Relaxed structures: YCuAl2

In YCuAl2, one Y atom in 9 (20-fold site) was replaced by La or Ta. All runs used one cell of 36 atoms, in which the atoms and the lattice relaxed.

La substituting for Y (20-fold site) in YCuAl2 (C2/m), 1 in 9, relaxed in r2SCAN:
{"group": "C2/m", "cell": {"a": 9.463, "b": 16.392, "c": 8.968, "beta": 110.56}, "sites": [["Al", "4i", 0.0822, 0.5, 0.2445], ["Al", "8j", 0.0807, 0.1675, 0.2409], ["Al", "8j", 0.1691, 0.416, 0.7593], ["Al", "8j", 0.1692, 0.2505, 0.7561], ["Al", "8j", 0.1712, 0.0834, 0.7588], ["Cu", "2d", 0, 0.5, 0.5], ["Cu", "4h", 0, 0.1668, 0.5], ["Cu", "4i", 0.157, 0.5, 0.9964], ["Cu", "8j", 0.1695, 0.1708, 0.9962], ["La", "2a", 0, 0, 0], ["Y", "4g", 0, 0.3334, 0], ["Y", "4i", 0.142, 0, 0.4269], ["Y", "8j", 0.1423, 0.3334, 0.4273]]}

La substituting for Y (20-fold site) in YCuAl2 (C2/m), 1 in 9, relaxed in PBEsol:
{"group": "C2/m", "cell": {"a": 9.419, "b": 16.312, "c": 8.895, "beta": 110.64}, "sites": [["Al", "4i", 0.083, 0.5, 0.2462], ["Al", "8j", 0.0811, 0.1674, 0.2415], ["Al", "8j", 0.1686, 0.2505, 0.7543], ["Al", "8j", 0.1691, 0.416, 0.7585], ["Al", "8j", 0.1707, 0.0833, 0.7581], ["Cu", "2d", 0, 0.5, 0.5], ["Cu", "4h", 0, 0.1665, 0.5], ["Cu", "4i", 0.1564, 0.5, 0.9962], ["Cu", "8j", 0.1699, 0.1711, 0.9961], ["La", "2a", 0, 0, 0], ["Y", "4g", 0, 0.3334, 0], ["Y", "4i", 0.1418, 0, 0.4265], ["Y", "8j", 0.1422, 0.3334, 0.427]]}

Ta substituting for Y (20-fold site) in YCuAl2 (C2/m), 1 in 9, relaxed in r2SCAN:
{"group": "C2/m", "cell": {"a": 9.394, "b": 16.27, "c": 8.844, "beta": 110.7}, "sites": [["Al", "4i", 0.0752, 0.5, 0.2254], ["Al", "8j", 0.0823, 0.1663, 0.2444], ["Al", "8j", 0.1688, 0.4162, 0.7556], ["Al", "8j", 0.1689, 0.0827, 0.7552], ["Al", "8j", 0.1748, 0.2498, 0.7742], ["Cu", "2d", 0, 0.5, 0.5], ["Cu", "4h", 0, 0.1669, 0.5], ["Cu", "4i", 0.1968, 0.5, 0.9969], ["Cu", "8j", 0.1501, 0.1511, 0.9965], ["Ta", "2a", 0, 0, 0], ["Y", "4g", 0, 0.333, 0], ["Y", "4i", 0.1402, 0, 0.42], ["Y", "8j", 0.1414, 0.3331, 0.4252]]}

Ta substituting for Y (20-fold site) in YCuAl2 (C2/m), 1 in 9, relaxed in PBEsol:
{"group": "C2/m", "cell": {"a": 9.361, "b": 16.21, "c": 8.773, "beta": 110.81}, "sites": [["Al", "4i", 0.075, 0.5, 0.2247], ["Al", "8j", 0.0833, 0.1665, 0.2464], ["Al", "8j", 0.1678, 0.416, 0.7536], ["Al", "8j", 0.1686, 0.0827, 0.7528], ["Al", "8j", 0.1751, 0.2499, 0.7749], ["Cu", "2d", 0, 0.5, 0.5], ["Cu", "4h", 0, 0.1676, 0.5], ["Cu", "4i", 0.1986, 0.5, 0.9969], ["Cu", "8j", 0.1493, 0.1503, 0.9962], ["Ta", "2a", 0, 0, 0], ["Y", "4g", 0, 0.3331, 0], ["Y", "4i", 0.1402, 0, 0.4197], ["Y", "8j", 0.1411, 0.333, 0.4246]]}
